Computed properties of NbRuPtIr (P4mm)

NbRuPtIr was modelled from NbRuPtAl (P4mm; itself made from RuAl by substitution) by replacing Al by Ir.

How was it computed?
The geometry is from PBEsol (420 eV cutoff) under symmetry constraints. Values from the machine-learned potential PET-MAD-S 1.6 follow a separate relaxation.

Computing times, on virtual CPUs of a shared Intel Xeon (Granite Rapids) server
Method | k-points | One run
PBEsol | 13×13×5 | 42 s on 1 CPU
r2SCAN | 13×13×5 | 68 s on 1 CPU
PET-MAD-S 1.6 | n/a | under 1 s on 1 CPU
One run is the wall time to compute the 4-atom cell from scratch, at fixed geometry with those k-points, plus any analysis of its bands, orbitals and charges, which differs between methods.

The plasma energy is the unscreened one, from the bands' slopes on the Fermi surface, which was sampled on a fine grid of its own, and not on the k-mesh. It is not the plasmon's energy, which is shifted by transitions between bands. Among metals that have been measured, Drude fits to optical data mostly come within 10% of such values for simple and noble metals. They are up to about 40% lower for transition metals and their compounds, and lower still for strongly correlated ones. The mean over directions is a root mean square, and can be far from the value in any one direction: here the values in the basal plane and along c differ by a factor of up to 1.8. Spin-orbit coupling can matter with Ir and Pt: in tests on metals with 5d elements, it lowered the plasma energy by 5% typically and 17% at most. The resistivity is only the part that phonons cause in a perfect, ordered crystal, by the Boltzmann equation with harmonic phonons and no thermal expansion. In tests, half of 39 compounds measured 1.2 to 2 times PBEsol's, in part from their defects. A third measured more, carbides often several times as much, and a few somewhat less. Spin-orbit coupling is left out, and can matter with Ir or Pt: in tests with Ta, W, Re, Ir and Pt, leaving it out put the resistivity 4 to 36% low. The mean over directions is the inverse of the mean conductivity, and is near a polycrystal's value.

What does the calculation predict?
Method | Formation energy (eV/atom) | Volume per atom (Å³) | Resistivity from phonons at 300 K (mean over directions), in μΩ cm | Drude plasma energy (mean over directions), in eV
PBEsol | −0.215 | 14.93 | 17.5 | 5.41
PET-MAD-S 1.6 | −0.204 | 15.22 | n/a | n/a

It has no band gap in PBEsol, and the states at the Fermi level are mainly Ir d and Ru d.

What is known of its stability?
At 0 K, PBEsol finds no imaginary vibration in a supercell of 128 atoms.

Where are the atoms?
The crystal is tetragonal, P4mm (No. 99), with a = 2.731 Å, c = 8.008 Å. Its sites are Ir 1a (0, 0, 0.985); Nb 1a (0, 0, 0.499); Ru 1b (1/2, 1/2, 0.769); Pt 1b (1/2, 1/2, 0.248).